Computed properties of ScRu2P2 (I4/mmm)

The starting structure is a calculated one from the Alexandria database (agm002177962).

How was it computed?
Structure relaxed by r2SCAN in our DFT code. Also run on that structure: the hybrid HSE06 (our DFT code). Relaxed separately: PBEsol (our DFT code) and the machine-learned potential PET-OMat-S.

Computing times, on virtual CPUs of a shared AMD EPYC server
Method | k-points | One run
r2SCAN (our DFT code) | 10×10×10 | 24 s on 1 CPU
r2SCAN (VASP) | 10×10×10 | not given
PBEsol (our DFT code) | 10×10×10 | 24 s on 1 CPU
r2SCAN-L (VASP) | 10×10×10 | not given
r2SCAN+SOC (our DFT code) | 10×10×10 | 62 s on 1 CPU
HSE06 (our DFT code) | 10×10×10 | 27 s on 8 CPUs
HISS (our DFT code) | 10×10×10 | 30 s on 8 CPUs
PET-OMat-S | n/a | under 1 s on 1 CPU
PBEsol+DMFT (w2dynamics) | 10×10×10 | not given
One run is the wall time to compute the 5-atom cell from scratch, at fixed geometry with those k-points, plus any analysis of its bands, orbitals and charges, which differs between methods. DMFT's k-points and times are for primitive cells, which can have fewer atoms, and one run covers its bands and all the iterations of its loop.

The formation energy's elemental references include orthorhombic P. HSE06 tends to make a metal's bands too wide and its moments too large, so a GGA is often nearer to measurement. The density of states is a broadened average over interpolated bands, and can be 20% or more from the value at the Fermi level itself.

Where are the atoms?
Tetragonal, I4/mmm (No. 139), with a = 3.989 Å, c = 9.221 Å
P 4e (0, 0, 0.378)
Sc 2a (0, 0, 0)
Ru 4d (0, 1/2, 1/4)

What does the calculation predict?
Property | r2SCAN | HSE06 | PBEsol | PET-OMat-S
Formation energy (eV/atom) | −1.052 | n/a | −1.029 | −0.953
Volume per atom (Å³) | 14.67 | n/a | 14.48 | 14.89
Bulk modulus (GPa) | n/a | n/a | 203 | 184
Density of states at E_F (states/eV per atom) | 0.37 | 0.29 | 0.39 | n/a
Shear modulus (GPa) | n/a | n/a | 99 | 91
Debye temperature from elasticity (K) | n/a | n/a | 509 | 490
Highest phonon at Γ (cm⁻¹) | n/a | n/a | 517 | 506

It has no band gap in r2SCAN, and the states at the Fermi level are mainly Ru d and Sc d. It has none in HSE06 or HISS either. Dynamical mean-field theory (PBEsol+DMFT in w2dynamics; U = 4.7 eV and J = 0.62 eV on Ru d; a static U of 2 eV on P p) describes the paramagnet at 600 K. Such results depend on U and J, and some true Mott insulators stay metals. The paramagnet is a Fermi liquid. It has a mass enhancement of 1.1 and no large unscreened d moment.

What is known of its stability?
At 0 K, PBEsol finds no imaginary vibration at the zone centre.